Relaxed structures: YBi

Films of YBi with (001) faces were cut to different thicknesses. Each has the bulk's composition, and bare surfaces. The in-plane lattice was held at the bulk's, and all atoms relaxed.

The (001) surface of YBi (Fm-3m), 9.4 Å film, relaxed in PBEsol (VASP):
6
Lattice="4.4098 0 0 0 4.4098 0 0 0 19.2369" pbc="T T F"
Bi 2.205 2.205 6.382
Y 0 0 6.613
Bi 0 0 9.618
Y 2.205 2.205 9.618
Y 0 0 12.623
Bi 2.205 2.205 12.855

The (001) surface of YBi (Fm-3m), 12.5 Å film, relaxed in PBEsol (VASP):
8
Lattice="4.4098 0 0 0 4.4098 0 0 0 22.3553" pbc="T T F"
Bi 2.205 2.205 6.34
Y 0 0 6.659
Y 2.205 2.205 9.55
Bi 0 0 9.691
Bi 2.205 2.205 12.665
Y 0 0 12.805
Y 2.205 2.205 15.696
Bi 0 0 16.016

The (001) surface of YBi (Fm-3m), 15.6 Å film, relaxed in PBEsol (VASP):
10
Lattice="4.4098 0 0 0 4.4098 0 0 0 25.4738" pbc="T T F"
Bi 2.205 2.205 6.354
Y 0 0 6.632
Bi 0 0 9.65
Y 2.205 2.205 9.591
Y 0 0 12.737
Bi 2.205 2.205 12.737
Bi 0 0 15.824
Y 2.205 2.205 15.883
Y 0 0 18.842
Bi 2.205 2.205 19.12

The (001) surface of YBi (Fm-3m), 18.7 Å film, relaxed in PBEsol (VASP):
12
Lattice="4.4098 0 0 0 4.4098 0 0 0 28.5922" pbc="T T F"
Bi 2.205 2.205 6.343
Y 0 0 6.645
Y 2.205 2.205 9.574
Bi 0 0 9.668
Bi 2.205 2.205 12.7
Y 0 0 12.776
Y 2.205 2.205 15.816
Bi 0 0 15.893
Bi 2.205 2.205 18.924
Y 0 0 19.019
Y 2.205 2.205 21.947
Bi 0 0 22.249
